Relaxed structures: VHg

The crystal structure of VHg was changed from P21/m to CsCl type or CuPt type. The composition was held, and the atoms and the lattice relaxed within each structure's symmetry.

VHg (P21/m), unstable to distortion according to a learned potential, relaxed in AM05 (VASP):
{"group": "P2_1/m", "cell": {"a": 2.894, "b": 2.852, "c": 8.321, "beta": 91.46}, "sites": [["Hg", "2e", 0.2969, 0.25, 0.6512], ["V", "2e", 0.1671, 0.25, 0.0979]]}

VHg (P21/m), unstable to distortion according to a learned potential, relaxed in r2SCAN (GPAW):
{"group": "P2_1/m", "cell": {"a": 2.912, "b": 2.892, "c": 8.532, "beta": 91.35}, "sites": [["Hg", "2e", 0.3567, 0.75, 0.3454], ["V", "2e", 0.147, 0.75, 0.904]]}

VHg (P21/m), unstable to distortion according to a learned potential, relaxed in SCAN+rVV10 (VASP):
{"group": "P2_1/m", "cell": {"a": 2.873, "b": 2.879, "c": 8.361, "beta": 90.77}, "sites": [["Hg", "2e", 0.3456, 0.25, 0.3466], ["V", "2e", 0.1487, 0.25, 0.9013]]}

VHg (Pm-3m), spin-polarized, not the ground state, unstable to distortion according to a learned potential, relaxed in AM05 (VASP) (doubtful):
{"group": "Pm-3m", "cell": {"a": 3.214}, "sites": [["Hg", "1b", 0.5, 0.5, 0.5], ["V", "1a", 0, 0, 0]]}

VHg (Pm-3m), spin-polarized, not the ground state, unstable to distortion according to a learned potential, relaxed in r2SCAN (GPAW) (doubtful):
{"group": "Pm-3m", "cell": {"a": 3.322}, "sites": [["Hg", "1b", 0.5, 0.5, 0.5], ["V", "1a", 0, 0, 0]]}

VHg (Pm-3m), spin-polarized, not the ground state, unstable to distortion according to a learned potential, relaxed in SCAN+rVV10 (VASP):
{"group": "Pm-3m", "cell": {"a": 3.271}, "sites": [["Hg", "1b", 0.5, 0.5, 0.5], ["V", "1a", 0, 0, 0]]}

VHg (R-3m), spin-polarized, not the ground state, unstable to distortion according to a learned potential, relaxed in AM05 (VASP):
{"group": "R-3m", "cell": {"a": 2.892, "c": 13.926}, "sites": [["Hg", "3b", 0, 0, 0.5], ["V", "3a", 0, 0, 0]]}

VHg (R-3m), spin-polarized, not the ground state, unstable to distortion according to a learned potential, relaxed in r2SCAN (GPAW) (doubtful):
{"group": "R-3m", "cell": {"a": 3.114, "c": 13.707}, "sites": [["Hg", "3b", 0, 0, 0.5], ["V", "3a", 0, 0, 0]]}

VHg (R-3m), spin-polarized, not the ground state, unstable to distortion according to a learned potential, relaxed in SCAN+rVV10 (VASP) (doubtful):
{"group": "R-3m", "cell": {"a": 3.093, "c": 13.403}, "sites": [["Hg", "3b", 0, 0, 0.5], ["V", "3a", 0, 0, 0]]}
